Relaxed structures: Mg2Mn2S3Se

In Mg2Mn2S3Se, every Mn atom was replaced by Zn, Ge, Cd or Hg. Each began in the structure of Mg2Mn2S3Se, and the atoms and the lattice relaxed within its symmetry.

Mg2Zn2S3Se (C2/m), unstable to distortion according to a learned potential, relaxed in PBEsol (VASP):
{"group": "C2/m", "cell": {"a": 6.327, "b": 3.656, "c": 12.107, "beta": 100.08}, "sites": [["Mg", "4i", 0.1248, 0, 0.3746], ["S", "2d", 0, 0.5, 0.5], ["S", "4i", 0.2486, 0.5, 0.2477], ["Se", "2a", 0, 0, 0], ["Zn", "4i", 0.1231, 0.5, 0.8699]]}

Mg2Ge2S3Se (C2/m), relaxed in PBEsol (VASP):
{"group": "C2/m", "cell": {"a": 6.539, "b": 3.776, "c": 12.53, "beta": 100.02}, "sites": [["Ge", "4i", 0.1217, 0.5, 0.8648], ["Mg", "4i", 0.127, 0, 0.381], ["S", "2d", 0, 0.5, 0.5], ["S", "4i", 0.2456, 0, 0.7367], ["Se", "2a", 0, 0, 0]]}

Mg2Ge2S3Se (C2/m), held on the lattice of Mg2Mn2S3Se, relaxed in PBEsol (VASP):
{"group": "C2/m", "cell": {"a": 6.338, "b": 3.662, "c": 12.166, "beta": 100.02}, "sites": [["Ge", "4i", 0.1214, 0.5, 0.8644], ["Mg", "4i", 0.1272, 0, 0.3814], ["S", "2d", 0, 0.5, 0.5], ["S", "4i", 0.2454, 0, 0.7364], ["Se", "2a", 0, 0, 0]]}
